Relaxed structures: NbMoS4

In NbMoS4 at 1.5 GPa, every S atom was replaced by Se or Te. Each began in the structure of NbMoS4, and the atoms and the lattice relaxed at 1.5 GPa within its symmetry.

NbMoS4 (R3m), at 1.5 GPa, relaxed in r2SCAN+rVV10 (VASP):
{"group": "R3m", "cell": {"a": 3.244, "c": 35.64}, "sites": [["Mo", "3a", 0, 0, 0.9996], ["Nb", "3a", 0, 0, 0.4998], ["S", "3a", 0, 0, 0.2901], ["S", "3a", 0, 0, 0.3757], ["S", "3a", 0, 0, 0.7887], ["S", "3a", 0, 0, 0.8774]]}

NbMoSe4 (R3m), at 1.5 GPa, relaxed in r2SCAN+rVV10 (VASP):
{"group": "R3m", "cell": {"a": 3.374, "c": 37.632}, "sites": [["Mo", "3a", 0, 0, 0.9996], ["Nb", "3a", 0, 0, 0.4998], ["Se", "3a", 0, 0, 0.2896], ["Se", "3a", 0, 0, 0.3762], ["Se", "3a", 0, 0, 0.7882], ["Se", "3a", 0, 0, 0.8779]]}

NbMoSe4 (R3m), at 1.5 GPa, relaxed in rev-vdW-DF2 (VASP):
{"group": "R3m", "cell": {"a": 3.365, "c": 37.253}, "sites": [["Mo", "3a", 0, 0, 0.9996], ["Nb", "3a", 0, 0, 0.4998], ["Se", "3a", 0, 0, 0.2887], ["Se", "3a", 0, 0, 0.3771], ["Se", "3a", 0, 0, 0.7873], ["Se", "3a", 0, 0, 0.8788]]}

NbMoTe4 (R3m), at 1.5 GPa, relaxed in r2SCAN+rVV10 (VASP):
{"group": "R3m", "cell": {"a": 3.61, "c": 40.375}, "sites": [["Mo", "3a", 0, 0, 0.0004], ["Nb", "3a", 0, 0, 0.5002], ["Te", "3a", 0, 0, 0.1215], ["Te", "3a", 0, 0, 0.2124], ["Te", "3a", 0, 0, 0.6235], ["Te", "3a", 0, 0, 0.7107]]}

NbMoTe4 (R3m), at 1.5 GPa, relaxed in rev-vdW-DF2 (VASP):
{"group": "R3m", "cell": {"a": 3.594, "c": 40.047}, "sites": [["Mo", "3a", 0, 0, 0.0004], ["Nb", "3a", 0, 0, 0.5002], ["Te", "3a", 0, 0, 0.1207], ["Te", "3a", 0, 0, 0.2132], ["Te", "3a", 0, 0, 0.6227], ["Te", "3a", 0, 0, 0.7115]]}
